Crystal record: Ti3Si3N8 (R3)

This crystal was built from Ge3Si3N8 (R3; itself made from Si3N4 by substitution) by replacing Ge by Ti.

We optimised the atoms and lattice with plane-wave PBEsol in VASP, keeping the symmetry. We then ran GLLB-SC (GPAW) on the result. For comparison we relaxed it with the machine-learned potential PET-OMat-S.

Computing times, on virtual CPUs of a shared server
Method | k-points | One run
PBEsol (VASP) | 6×6×6 | not given
GLLB-SC (GPAW) | 6×6×6 | 3.3 min on 8 CPUs
PET-OMat-S | n/a | under 1 s on 1 CPU
One run is the wall time to compute the 14-atom cell from scratch, at fixed geometry with those k-points, plus any analysis of its bands, orbitals and charges, which differs between methods.

In PBEsol, the conduction edge lies off the points of symmetry and was only roughly located, which at times puts the electron mass 10% or more off. In PBEsol, the valence edge lies off the points of symmetry and was only roughly located, which at times puts the hole mass 10% or more off.

{"space_group": "R3 (No. 146, hexagonal axes)", "abc_angstrom": [9.484, 9.484, 5.95], "angles": [90, 90, 120], "sites": [["N", "9b", 0.317, 0.1224, 0.167], ["N", "9b", 0.5358, 0.0238, 0.036], ["N", "3a", 0, 0, 0.9434], ["N", "3a", 0, 0, 0.4503], ["Si", "9b", 0.4984, 0.1266, 0.2475], ["Ti", "9b", 0.2149, 0.166, 0.4183]]}

Ti has 4 N at 1.86 to 1.94 Å; Si has 4 N at 1.73 to 1.81 Å.

Property | Method and value
Band gap (eV) | PBEsol gives 1.63, GLLB-SC gives 3.12
Formation energy (eV/atom) | PBEsol gives −1.193, PET-OMat-S gives −1.104
Volume per atom (Å³) | PBEsol gives 11.04, PET-OMat-S gives 11.31
Bulk modulus (GPa) | PET-OMat-S gives 196
Harmonic-mean electron mass (m_e) | PBEsol gives 1.615
Harmonic-mean hole mass (m_e) | PBEsol gives 1.60

In PBEsol the gap is indirect; the valence edge is mainly N p; the conduction edge is mainly Ti d.

At 0 K, PET-OMat-S finds no imaginary vibration at the zone centre.